Relaxed structures: SrAu2ZnSn

One point defect at a time was put into SrAu2ZnSn: Zn vacancy; Sn vacancy; Sn-on-Au antisite. The perfect cell has 25 atoms. Its lattice was held, and the atoms relaxed.

A neutral Zn vacancy in SrAu2ZnSn (I-4m2), 25-atom cell, relaxed in r2SCAN:
{"group": "I-4", "cell": {"a": 9.997, "c": 11.629}, "sites": [["Au", "4e", 0, 0, 0.3818], ["Au", "8g", 0.1006, 0.2987, 0.1197], ["Au", "8g", 0.1059, 0.2883, 0.8853], ["Sn", "2c", 0, 0.5, 0.25], ["Sn", "8g", 0.0975, 0.7946, 0.7489], ["Sr", "2a", 0, 0, 0], ["Sr", "8g", 0.0982, 0.3026, 0.5032], ["Zn", "8g", 0.0947, 0.8002, 0.2536]]}

A neutral Zn vacancy in SrAu2ZnSn (I-4m2), 25-atom cell, relaxed in PBEsol:
{"group": "I-4", "cell": {"a": 9.833, "c": 11.721}, "sites": [["Au", "4e", 0, 0, 0.3841], ["Au", "8g", 0.1006, 0.2969, 0.1193], ["Au", "8g", 0.1058, 0.2903, 0.8891], ["Sn", "2c", 0, 0.5, 0.25], ["Sn", "8g", 0.0952, 0.7926, 0.7488], ["Sr", "2a", 0, 0, 0], ["Sr", "8g", 0.0981, 0.3017, 0.501], ["Zn", "8g", 0.0966, 0.8013, 0.2531]]}

A neutral Sn vacancy in SrAu2ZnSn (I-4m2), 25-atom cell, relaxed in r2SCAN:
{"group": "I-4", "cell": {"a": 9.997, "c": 11.629}, "sites": [["Au", "4e", 0, 0, 0.1206], ["Au", "8g", 0.0879, 0.3083, 0.3938], ["Au", "8g", 0.0935, 0.2994, 0.6304], ["Sn", "8g", 0.0989, 0.791, 0.2446], ["Sr", "2b", 0, 0, 0.5], ["Sr", "8g", 0.0979, 0.2996, 0.9889], ["Zn", "2c", 0, 0.5, 0.25], ["Zn", "8g", 0.1084, 0.7999, 0.7497]]}

A neutral Sn vacancy in SrAu2ZnSn (I-4m2), 25-atom cell, relaxed in PBEsol:
{"group": "I-4", "cell": {"a": 9.833, "c": 11.721}, "sites": [["Au", "4e", 0, 0, 0.1176], ["Au", "8g", 0.089, 0.3066, 0.3931], ["Au", "8g", 0.0954, 0.3031, 0.6258], ["Sn", "8g", 0.1012, 0.7935, 0.2459], ["Sr", "2b", 0, 0, 0.5], ["Sr", "8g", 0.0998, 0.2988, 0.9915], ["Zn", "2c", 0, 0.5, 0.25], ["Zn", "8g", 0.1045, 0.7991, 0.749]]}

A neutral Sn-on-Au antisite in SrAu2ZnSn (I-4m2), 25-atom cell, relaxed in r2SCAN:
25
Lattice="-6.7064 -2.2355 -5.8143 -2.2355 6.7064 -5.8143 2.2355 -6.7064 -5.8143" pbc="T T T"
Zn -4.471 -2.235 -14.57
Sn -6.669 -0.032 -14.521
Sr -4.386 -4.429 -11.599
Sr -4.555 -0.042 -11.599
Sr -8.879 4.418 -11.622
Au -2.247 -6.685 -10.281
Au -6.696 -2.231 -10.274
Au -2.246 -2.24 -10.274
Au -6.694 2.214 -10.281
Au -2.235 2.235 -10.142
Zn -2.265 -4.467 -8.763
Sn 0.003 -2.213 -8.766
Zn -6.677 -0.004 -8.763
Sn -4.471 -2.235 -8.722
Zn -2.245 -0.035 -8.737
Sn -4.508 2.268 -8.706
Au -4.465 -4.478 -7.203
Au -4.477 0.007 -7.203
Au 0.009 -0.038 -7.188
Au -4.479 4.509 -7.188
Sn 0 -4.471 -7.014
Sr -2.298 -2.182 -5.808
Sr -2.235 2.235 -5.844
Sn -2.238 -0.023 -2.952
Zn 0.01 -2.2 -2.922

A neutral Sn-on-Au antisite in SrAu2ZnSn (I-4m2), 25-atom cell, relaxed in PBEsol:
25
Lattice="-6.5963 -2.1988 -5.8604 -2.1988 6.5963 -5.8604 2.1988 -6.5963 -5.8604" pbc="T T T"
Zn -4.398 -2.199 -14.674
Sn -6.57 -0.024 -14.637
Sr -4.319 -4.352 -11.695
Sr -4.476 -0.045 -11.695
Sr -8.731 4.343 -11.715
Au -2.217 -6.578 -10.385
Au -6.586 -2.202 -10.377
Au -2.209 -2.195 -10.377
Au -6.578 2.18 -10.385
Au -2.199 2.199 -10.274
Zn -2.229 -4.393 -8.839
Sn -4.398 -2.199 -8.788
Sn 0.004 -2.162 -8.837
Zn -6.566 -0.005 -8.839
Zn -2.211 -0.023 -8.797
Sn -4.424 2.222 -8.777
Au -4.386 -4.403 -7.229
Au -4.409 0.005 -7.229
Au 0.003 -0.027 -7.213
Au -4.4 4.424 -7.213
Sn 0 -4.398 -7.076
Sr -2.263 -2.145 -5.855
Sr -2.199 2.199 -5.88
Sn -2.202 -0.037 -2.976
Zn 0.012 -2.176 -2.937
